Trigonal GaSbSeTe2 from first principles

GaSbSeTe2 was derived from BiSbSeTe2 (R3m; itself made from Sb2SeTe2 by substitution) by replacing Bi by Ga.

How was it computed?
The geometry is from PBE+D3(BJ) (VASP, 450 eV cutoff) under symmetry constraints.

Computing times, on virtual CPUs of a shared server
Method | k-points | One run
PBE+D3(BJ) (VASP) | 11×11×11 | 3.7 min on 8 CPUs
One run is the wall time to compute the 5-atom cell from scratch, at fixed geometry with those k-points, plus any analysis of its bands, orbitals and charges, which differs between methods.

A machine-learned potential finds that this structure, once disturbed, distorts and gains at least 24 meV per atom. The density of states is a broadened average over interpolated bands, and can be 20% or more from the value at the Fermi level itself.

What does the calculation predict?
Property | PBE+D3(BJ)
Formation energy (eV/atom) | −0.210
Volume per atom (Å³) | 27.00
Density of states at E_F (states/eV per atom) | 0.16

It has no band gap in PBE+D3(BJ).

Where are the atoms?
The crystal is trigonal (R3m). Its primitive cell in POSCAR format:
GaSbSeTe2
1.0
2.0256 1.1695 9.4982
-2.0256 1.1695 9.4982
0 -2.3389 9.4982
Se Sb Te Ga
1 1 2 1
Direct
0.5055 0.5055 0.5055
0.1082 0.1082 0.1082
0.2789 0.2789 0.2789
0.7114 0.7114 0.7114
0.896 0.896 0.896